Relaxed structures: Ga6Te3SeS2

In Ga6Te3SeS2, one Ga atom in 18 (site 4 of 6) was replaced by Al or Sn. All runs used one cell of 36 atoms, in which the atoms and the lattice relaxed.

Ga6Te3SeS2 (Cm), relaxed in r2SCAN+D3(BJ):
{"group": "Cm", "cell": {"a": 17.68, "b": 3.878, "c": 10.105, "beta": 107.26}, "sites": [["Ga", "2a", 0.0727, 0.5, 0.0931], ["Ga", "2a", 0.1361, 0, 0.4143], ["Ga", "2a", 0.2366, 0, 0.2973], ["Ga", "2a", 0.2586, 0.5, 0.6998], ["Ga", "2a", 0.3529, 0.5, 0.5688], ["Ga", "2a", 0.4446, 0, 0.9182], ["S", "2a", 0.059, 0.5, 0.3187], ["S", "2a", 0.1496, 0, 0.0727], ["Se", "2a", 0.3261, 0.5, 0.3168], ["Te", "2a", 0.1556, 0, 0.6824], ["Te", "2a", 0.3525, 0.5, 0.9579], ["Te", "2a", 0.4557, 0, 0.6601]]}

Ga6Te3SeS2 (Cm), relaxed in rVV10:
{"group": "Cm", "cell": {"a": 17.528, "b": 3.967, "c": 10.113, "beta": 104.93}, "sites": [["Ga", "2a", 0.0555, 0.5, 0.0817], ["Ga", "2a", 0.1449, 0, 0.433], ["Ga", "2a", 0.2427, 0, 0.2962], ["Ga", "2a", 0.2624, 0.5, 0.7066], ["Ga", "2a", 0.3667, 0.5, 0.5836], ["Ga", "2a", 0.4269, 0, 0.9077], ["S", "2a", 0.3474, 0.5, 0.9317], ["S", "2a", 0.4447, 0, 0.6783], ["Se", "2a", 0.1701, 0, 0.6876], ["Te", "2a", 0.041, 0.5, 0.3447], ["Te", "2a", 0.1502, 0, 0.0378], ["Te", "2a", 0.3476, 0.5, 0.311]]}

Ga6Te3SeS2 (Cm), relaxed in HSE06+D3(BJ):
{"group": "Cm", "cell": {"a": 16.829, "b": 3.843, "c": 9.818, "beta": 104.1}, "sites": [["Ga", "2a", 0.0557, 0.5, 0.0824], ["Ga", "2a", 0.146, 0, 0.4353], ["Ga", "2a", 0.246, 0, 0.2975], ["Ga", "2a", 0.2584, 0.5, 0.7041], ["Ga", "2a", 0.3669, 0.5, 0.5818], ["Ga", "2a", 0.4256, 0, 0.9072], ["S", "2a", 0.3445, 0.5, 0.9295], ["S", "2a", 0.4455, 0, 0.6777], ["Se", "2a", 0.1649, 0, 0.6883], ["Te", "2a", 0.0411, 0.5, 0.3455], ["Te", "2a", 0.1533, 0, 0.0406], ["Te", "2a", 0.3523, 0.5, 0.3101]]}

Al substituting for Ga (site 4 of 6) in Ga6Te3SeS2 (Cm), 1 in 18, relaxed in r2SCAN+D3(BJ):
36
Lattice="-3.0247 0 9.6529 -8.8619 -5.817 0.0121 8.8619 -5.817 -0.0121" pbc="T T T"
Te 2.469 -7.756 0.371
Te -6.383 -5.815 0.417
Te 2.479 -3.88 0.404
Ga 0.725 -9.701 0.8
Ga 0.725 -5.811 0.8
Ga 0.734 -1.939 0.791
Al 3.437 -7.756 2.817
Ga -5.501 -5.817 2.909
Ga 3.361 -3.878 2.897
Te -3.733 -7.756 3.075
Te 5.163 -5.8 3.063
Te -3.699 -3.895 3.075
Te -0.236 -9.679 3.287
Te -0.236 -5.833 3.287
Te -0.238 -1.939 3.28
Ga 1.371 -7.756 4.149
Ga -7.564 -5.808 4.171
Ga 1.298 -3.887 4.159
Ga -4.194 -7.756 5.661
Ga 4.663 -5.822 5.65
Ga -4.199 -3.873 5.663
S -3.12 -9.698 6.581
Se 1.012 -7.756 6.583
Se -7.842 -5.816 6.603
S -3.12 -5.814 6.581
Se 1.019 -3.879 6.591
S -3.114 -1.939 6.582
Ga -6.32 -7.756 6.791
Ga 2.534 -5.824 6.781
Ga -6.328 -3.871 6.794
Ga -4.035 -9.695 8.759
Ga -4.035 -5.817 8.759
Ga -4.033 -1.939 8.759
S 3.407 -5.819 8.946
S -5.455 -7.756 8.958
S -5.455 -3.876 8.958

Al substituting for Ga (site 4 of 6) in Ga6Te3SeS2 (Cm), 1 in 18, relaxed in rVV10:
36
Lattice="-2.8137 0 9.7216 -8.7813 -5.9478 -0.1563 8.7813 -5.9478 0.1563" pbc="T T T"
Te -6.26 -5.947 0.26
Te 2.518 -7.93 0.394
Te 2.521 -3.966 0.416
Ga 0.732 -9.92 0.828
Ga 0.732 -5.941 0.828
Ga 0.74 -1.983 0.815
Ga -5.367 -5.952 2.804
Al 3.502 -7.93 2.873
Te -3.563 -7.93 2.98
Te -3.541 -3.978 2.978
Ga 3.414 -3.961 2.96
Te 5.24 -5.934 3.135
Te -0.238 -9.892 3.376
Te -0.238 -5.969 3.376
Te -0.251 -1.983 3.364
Ga -7.465 -5.94 4.099
Ga 1.418 -7.93 4.236
Ga 1.316 -3.973 4.255
Ga -3.992 -7.93 5.635
Ga -4 -3.961 5.639
Ga 4.781 -5.952 5.795
S -2.89 -9.916 6.58
Se -7.726 -5.948 6.584
S -2.89 -5.945 6.58
S -2.888 -1.983 6.58
Se 1.052 -7.93 6.723
Se 1.055 -3.965 6.74
Ga -6.162 -7.93 6.796
Ga -6.171 -3.959 6.8
Ga 2.61 -5.954 6.956
Ga -3.839 -9.912 8.804
Ga -3.839 -5.949 8.804
Ga -3.84 -1.983 8.804
S -5.299 -7.93 9.012
S -5.299 -3.965 9.012
S 3.482 -5.948 9.168

Al substituting for Ga (site 4 of 6) in Ga6Te3SeS2 (Cm), 1 in 18, relaxed in HSE06+D3(BJ):
36
Lattice="-2.6597 0 9.4641 -8.4392 -5.764 -0.1907 8.4392 -5.764 0.1907" pbc="T T T"
Te -5.969 -5.762 0.252
Te 2.461 -7.685 0.418
Te 2.47 -3.845 0.443
Ga 0.712 -9.612 0.814
Ga 0.712 -5.758 0.814
Ga 0.721 -1.921 0.801
Ga -5.09 -5.764 2.723
Al 3.414 -7.685 2.845
Te -3.332 -7.685 2.885
Te -3.308 -3.856 2.883
Ga 3.349 -3.842 2.914
Te 5.131 -5.751 3.073
Te -0.214 -9.589 3.294
Te -0.214 -5.782 3.294
Te -0.222 -1.921 3.281
Ga -7.137 -5.757 3.983
Ga 1.372 -7.685 4.172
Ga 1.302 -3.849 4.174
Ga -3.804 -7.685 5.46
Ga -3.813 -3.837 5.459
Ga 4.627 -5.77 5.65
S -2.735 -9.611 6.396
Se -7.48 -5.765 6.386
S -2.735 -5.76 6.396
S -2.731 -1.921 6.396
Ga -5.949 -7.685 6.572
Se 0.952 -7.685 6.569
Ga -5.958 -3.837 6.575
Se 0.959 -3.842 6.577
Ga 2.481 -5.77 6.766
Ga -3.67 -9.607 8.56
Ga -3.67 -5.764 8.56
Ga -3.669 -1.921 8.559
S -5.092 -7.685 8.74
S -5.093 -3.842 8.74
S 3.346 -5.765 8.931

Sn substituting for Ga (site 4 of 6) in Ga6Te3SeS2 (Cm), 1 in 18, relaxed in r2SCAN+D3(BJ):
36
Lattice="-2.9738 0 9.5825 -8.9688 -5.8177 -0.0594 8.9688 -5.8177 0.0594" pbc="T T T"
Te -6.495 -5.781 0.349
Te 2.366 -7.757 0.393
Te 2.474 -3.915 0.409
Ga 0.652 -9.724 0.815
Ga 0.652 -5.79 0.815
Ga 0.763 -1.939 0.791
Ga -5.518 -5.753 2.822
Ga 3.451 -3.943 2.881
Te -3.809 -7.757 2.968
Sn 3.426 -7.757 3.015
Te 5.431 -5.714 3.039
Te -3.538 -3.982 2.98
Te -0.362 -9.759 3.293
Te -0.362 -5.754 3.293
Te -0.137 -1.939 3.305
Ga -7.596 -5.76 4.087
Ga 1.373 -3.936 4.147
Ga 1.061 -7.757 4.244
Ga -4.182 -7.757 5.568
Ga 4.849 -5.81 5.62
Ga -4.12 -3.886 5.561
S -3.088 -9.679 6.508
Se -7.805 -5.796 6.53
S -3.088 -5.835 6.508
S -3.047 -1.939 6.488
Se 1.163 -3.9 6.589
Ga -6.304 -7.757 6.698
Se 1.133 -7.757 6.704
Ga 2.695 -5.839 6.737
Ga -6.274 -3.857 6.677
Ga -4.025 -9.696 8.677
Ga -4.025 -5.817 8.677
Ga -3.959 -1.939 8.674
S -5.406 -3.861 8.847
S -5.442 -7.757 8.872
S 3.562 -5.836 8.906

Sn substituting for Ga (site 4 of 6) in Ga6Te3SeS2 (Cm), 1 in 18, relaxed in rVV10:
36
Lattice="-2.7801 0 9.7032 -8.858 -5.9779 -0.2071 8.858 -5.9779 0.2071" pbc="T T T"
Te -6.333 -5.948 0.212
Te 2.413 -7.971 0.357
Te 2.525 -4.015 0.42
Ga 0.674 -9.992 0.819
Ga 0.674 -5.949 0.819
Ga 0.774 -1.993 0.807
Ga -5.374 -5.939 2.748
Te -3.623 -7.971 2.926
Te -3.394 -4.093 2.933
Sn 3.478 -7.971 3.034
Ga 3.484 -4.024 2.956
Te 5.464 -5.87 3.14
Te -0.328 -10.017 3.372
Te -0.328 -5.924 3.372
Te -0.157 -1.993 3.383
Ga -7.477 -5.94 4.058
Ga 1.381 -4.023 4.265
Ga 1.105 -7.971 4.369
Ga -3.98 -7.971 5.602
Ga -3.927 -3.996 5.601
Ga 4.931 -5.967 5.808
Se -7.704 -5.961 6.546
S -2.836 -1.993 6.539
S -2.87 -9.947 6.561
S -2.87 -5.995 6.561
Ga -6.158 -7.971 6.748
Ga -6.136 -3.97 6.733
Se 1.154 -4.002 6.753
Se 1.128 -7.971 6.876
Ga 2.722 -5.993 6.94
Ga -3.849 -9.965 8.77
Ga -3.849 -5.976 8.77
Ga -3.784 -1.993 8.767
S -5.297 -7.971 8.975
S -5.266 -3.971 8.954
S 3.592 -5.993 9.161

Sn substituting for Ga (site 4 of 6) in Ga6Te3SeS2 (Cm), 1 in 18, relaxed in HSE06+D3(BJ):
36
Lattice="-2.6206 0 9.4142 -8.5502 -5.7455 -0.2591 8.5502 -5.7455 0.2591" pbc="T T T"
Te -6.078 -5.709 0.198
Te 2.367 -7.661 0.478
Te 2.472 -3.866 0.457
Ga 0.639 -9.606 0.823
Ga 0.639 -5.715 0.823
Ga 0.747 -1.915 0.808
Ga -5.105 -5.677 2.65
Te -3.393 -7.661 2.795
Te -3.178 -3.88 2.802
Ga 3.445 -3.899 2.909
Sn 3.34 -7.661 3.088
Te 5.373 -5.696 3.061
Te -0.34 -9.639 3.297
Te -0.34 -5.683 3.297
Te -0.133 -1.915 3.307
Ga -7.167 -5.692 3.9
Ga 1.384 -3.884 4.159
Ga 1.035 -7.661 4.275
Ga -3.791 -7.661 5.382
Ga -3.726 -3.831 5.383
Ga 4.825 -5.745 5.642
S -2.7 -9.56 6.346
S -2.7 -5.761 6.346
Se -7.455 -5.724 6.313
S -2.651 -1.915 6.335
Ga -5.94 -7.661 6.478
Ga -5.907 -3.814 6.454
Se 1.095 -3.851 6.572
Se 1.067 -7.661 6.688
Ga 2.643 -5.762 6.713
Ga -3.675 -9.578 8.495
Ga -3.675 -5.743 8.495
Ga -3.608 -1.915 8.497
S -5.066 -3.811 8.637
S -5.098 -7.661 8.659
S 3.485 -5.764 8.896
